Relaxed structures: Zn2Te3O8

Biaxial strain was applied to Zn2Te3O8 in the (001) plane. Positive strain is tensile. The atoms and the rest of the lattice relaxed, so that the only stress is the imposed one.

Zn2Te3O8 (C2/c), relaxed in PBEsol (VASP):
{"group": "C2/c", "cell": {"a": 12.573, "b": 5.208, "c": 11.675, "beta": 99.39}, "sites": [["O", "8f", 0.0823, 0.0761, 0.3583], ["O", "8f", 0.1132, 0.1161, 0.6382], ["O", "8f", 0.1938, 0.3816, 0.1884], ["O", "8f", 0.2333, 0.4828, 0.9642], ["Te", "4e", 0, 0.1489, 0.75], ["Te", "8f", 0.1346, 0.2002, 0.0507], ["Zn", "8f", 0.2295, 0.2107, 0.3443]]}

Zn2Te3O8 (C2/c), +1% biaxial strain in the (001) plane, relaxed in PBEsol (VASP):
{"group": "C2/c", "cell": {"a": 12.702, "b": 5.26, "c": 11.6, "beta": 99.58}, "sites": [["O", "8f", 0.0825, 0.0781, 0.3586], ["O", "8f", 0.1129, 0.1137, 0.6382], ["O", "8f", 0.1948, 0.3804, 0.1888], ["O", "8f", 0.2342, 0.4838, 0.9647], ["Te", "4e", 0, 0.144, 0.75], ["Te", "8f", 0.1355, 0.1983, 0.0507], ["Zn", "8f", 0.2301, 0.2081, 0.3454]]}

Zn2Te3O8 (C2/c), +2% biaxial strain in the (001) plane, relaxed in PBEsol (VASP):
{"group": "C2/c", "cell": {"a": 12.828, "b": 5.313, "c": 11.522, "beta": 99.69}, "sites": [["O", "8f", 0.0826, 0.0781, 0.3588], ["O", "8f", 0.1125, 0.1138, 0.6379], ["O", "8f", 0.1962, 0.3763, 0.1898], ["O", "8f", 0.2352, 0.4858, 0.9658], ["Te", "4e", 0, 0.1416, 0.75], ["Te", "8f", 0.1364, 0.1949, 0.051], ["Zn", "8f", 0.2308, 0.2033, 0.347]]}

Zn2Te3O8 (C2/c), +3% biaxial strain in the (001) plane, relaxed in PBEsol (VASP):
{"group": "C2/c", "cell": {"a": 12.953, "b": 5.365, "c": 11.443, "beta": 99.76}, "sites": [["O", "8f", 0.0825, 0.077, 0.359], ["O", "8f", 0.112, 0.115, 0.6373], ["O", "8f", 0.1976, 0.3704, 0.1909], ["O", "8f", 0.2363, 0.4885, 0.9675], ["Te", "4e", 0, 0.1405, 0.75], ["Te", "8f", 0.1372, 0.1905, 0.0513], ["Zn", "8f", 0.2316, 0.1972, 0.3487]]}

Zn2Te3O8 (C2/c), +3% biaxial strain in the (001) plane, other dimensions held, relaxed in PBEsol (VASP):
{"group": "C2/c", "cell": {"a": 12.954, "b": 5.365, "c": 11.686, "beta": 99.67}, "sites": [["O", "8f", 0.0823, 0.0863, 0.3578], ["O", "8f", 0.1137, 0.1055, 0.6407], ["O", "8f", 0.1986, 0.3789, 0.1883], ["O", "8f", 0.2355, 0.4863, 0.9647], ["Te", "4e", 0, 0.1289, 0.75], ["Te", "8f", 0.1388, 0.1946, 0.0529], ["Zn", "8f", 0.2294, 0.207, 0.3453]]}
